Relaxed structures: YInSe3

Films of YInSe3 with (010) faces were cut to different thicknesses. Each has the bulk's composition, and bare surfaces. Indices refer to the conventional cell of the ordered crystal (P21/m). The in-plane lattice was held at the bulk's, and all atoms relaxed.

YInSe3 (P21/m), relaxed in PBEsol (GPAW):
{"group": "P2_1/m", "cell": {"a": 7.209, "b": 4.129, "c": 10.189, "beta": 105.14}, "sites": [["In", "2e", 0.3413, 0.25, 0.8824], ["Se", "2e", 0.1423, 0.25, 0.6367], ["Se", "2e", 0.2782, 0.75, 0.0268], ["Se", "2e", 0.3771, 0.25, 0.3315], ["Y", "2e", 0.2688, 0.75, 0.4777]]}

The (010) surface of YInSe3 (P21/m), 4.1 Å film, relaxed in HSE06 (VASP):
10
Lattice="10.8901 -0.4663 0 -2.3359 6.9885 0 0 0 15.0645" pbc="T T F"
Se 10.056 1.87 5.981
Se 5.864 3.414 6.312
Se 1.777 5.964 6.256
Y 4.494 1.392 7.545
In 8.147 2.555 7.547
In 0.407 3.967 7.517
Y 4.061 5.13 7.52
Se 6.778 0.558 8.809
Se 2.69 3.108 8.752
Se -1.502 4.652 9.084

The (010) surface of YInSe3 (P21/m), 4.1 Å film, relaxed in PBEsol (GPAW):
10
Lattice="10.1902 0.0021 0 -1.8875 6.9588 0 0 0 15.0645" pbc="T T F"
Se -0.355 2.277 6.079
Se 5.54 3.536 6.076
Se 1.846 6.132 6.315
Y 4.194 1.627 7.478
In 7.752 2.826 7.466
In 0.55 4.135 7.598
Y 4.108 5.334 7.586
Se 6.457 0.829 8.749
Se 2.763 3.425 8.988
Se 8.658 4.684 8.985

The (010) surface of YInSe3 (P21/m), 4.1 Å film, relaxed in r2SCAN (VASP):
10
Lattice="10.713 -0.3183 0 -2.2031 6.9845 0 0 0 15.0645" pbc="T T F"
Se -0.689 2.296 6.015
Se 5.794 3.459 6.23
Se 1.801 6.022 6.263
Y 4.421 1.466 7.526
In 8.058 2.647 7.525
In 0.452 4.019 7.54
Y 4.089 5.2 7.538
Se 6.709 0.644 8.801
Se 2.716 3.207 8.835
Se 9.199 4.371 9.05

The (010) surface of YInSe3 (P21/m), 6.2 Å film, relaxed in HSE06 (VASP):
15
Lattice="10.8901 -0.4663 0 -2.3359 6.9885 0 0 0 17.1289" pbc="T T F"
Se 2.225 5.359 6.198
Se 9.427 2.247 6.505
Se 5.9 3.707 6.618
Y 5.063 1.124 6.76
In -0.143 4.751 6.803
Se 6.918 0.294 8.564
Se 3.144 1.748 8.564
In 7.914 3.191 8.564
Y 4.028 4.469 8.564
Se -1.552 6.067 8.564
In -0.143 4.751 10.326
Y 5.063 1.124 10.369
Se 5.9 3.707 10.511
Se 9.427 2.247 10.624
Se 2.225 5.359 10.931

The (010) surface of YInSe3 (P21/m), 6.2 Å film, relaxed in PBEsol (GPAW):
15
Lattice="10.1902 0.0021 0 -1.8875 6.9588 0 0 0 17.1289" pbc="T T F"
Se 2.346 5.611 6.165
Se 9.207 2.619 6.538
Se 5.681 3.9 6.582
Y 4.713 1.38 6.771
In 0.054 4.817 6.831
Se 6.566 0.542 8.564
Se 2.832 2.074 8.564
In 7.6 3.438 8.564
Y 3.922 4.745 8.564
Se -1.436 6.049 8.564
In 0.054 4.817 10.298
Y 4.713 1.38 10.357
Se 5.681 3.9 10.547
Se 9.207 2.619 10.591
Se 2.346 5.611 10.964

The (010) surface of YInSe3 (P21/m), 6.2 Å film, relaxed in r2SCAN (VASP):
15
Lattice="10.713 -0.3183 0 -2.2031 6.9845 0 0 0 17.1289" pbc="T T F"
Se 2.265 5.443 6.186
Se 9.418 2.344 6.514
Se 5.862 3.784 6.603
Y 4.967 1.213 6.748
In -0.086 4.772 6.81
Se 6.83 0.387 8.564
Se 3.055 1.856 8.564
In 7.849 3.253 8.564
Y 4.008 4.571 8.564
Se -1.529 6.067 8.564
In -0.086 4.772 10.319
Y 4.967 1.213 10.381
Se 5.862 3.784 10.526
Se 9.418 2.344 10.615
Se 2.265 5.443 10.943

The (010) surface of YInSe3 (P21/m), 8.3 Å film, relaxed in HSE06 (VASP):
20
Lattice="10.8901 -0.4663 0 -2.3359 6.9885 0 0 0 19.1934" pbc="T T F"
Se 2.591 5.336 6.055
Se -0.53 1.846 6.29
Se 6.403 2.596 6.737
In 0.877 3.745 7.16
Y 4.699 0.531 7.769
Y 4.667 4.363 7.825
In 8.713 2.217 8.082
Se -0.921 5.021 8.587
Se 2.808 2.52 8.657
Se 7.085 -0.112 8.903
Se 1.469 6.634 10.29
Se 5.746 4.002 10.537
Se 9.475 1.501 10.607
In -0.159 4.306 11.112
Y 3.888 2.16 11.369
Y 3.855 5.991 11.424
In 7.677 2.777 12.033
Se 2.151 3.927 12.457
Se 9.084 4.676 12.904
Se 5.963 1.186 13.138

The (010) surface of YInSe3 (P21/m), 8.3 Å film, relaxed in PBEsol (GPAW):
20
Lattice="10.1902 0.0021 0 -1.8875 6.9588 0 0 0 19.1934" pbc="T T F"
Se 2.594 5.687 6.069
Se -0.249 2.05 6.189
Se 6.079 2.771 6.617
In 0.855 4.109 7.124
Y 4.403 0.851 7.831
Y 4.571 4.618 7.841
In 8.306 2.576 8.116
Se -1.018 5.099 8.657
Se 2.65 2.902 8.759
Se 6.797 0.169 8.954
Se 1.506 6.792 10.24
Se 5.653 4.059 10.435
Se 9.321 1.862 10.536
In -0.003 4.385 11.077
Y 3.732 2.343 11.352
Y 3.9 6.11 11.363
In 7.447 2.851 12.069
Se 2.223 4.19 12.577
Se 8.551 4.911 13.005
Se 5.708 1.274 13.124

The (010) surface of YInSe3 (P21/m), 8.3 Å film, relaxed in r2SCAN (VASP):
20
Lattice="10.713 -0.3183 0 -2.2031 6.9845 0 0 0 19.1934" pbc="T T F"
Se 2.577 5.447 6.054
Se -0.45 1.873 6.264
Se 6.306 2.67 6.661
In 0.84 3.858 7.142
Y 4.605 0.651 7.76
Y 4.656 4.466 7.824
In 8.6 2.3 8.097
Se -1.005 5.052 8.582
Se 2.76 2.658 8.691
Se 7.008 0.013 8.922
Se 1.502 6.654 10.271
Se 5.75 4.009 10.502
Se 9.515 1.614 10.611
In -0.09 4.366 11.096
Y 3.854 2.2 11.37
Y 3.905 6.016 11.434
In 7.67 2.808 12.051
Se 2.204 3.996 12.532
Se 8.959 4.793 12.929
Se 5.933 1.219 13.14
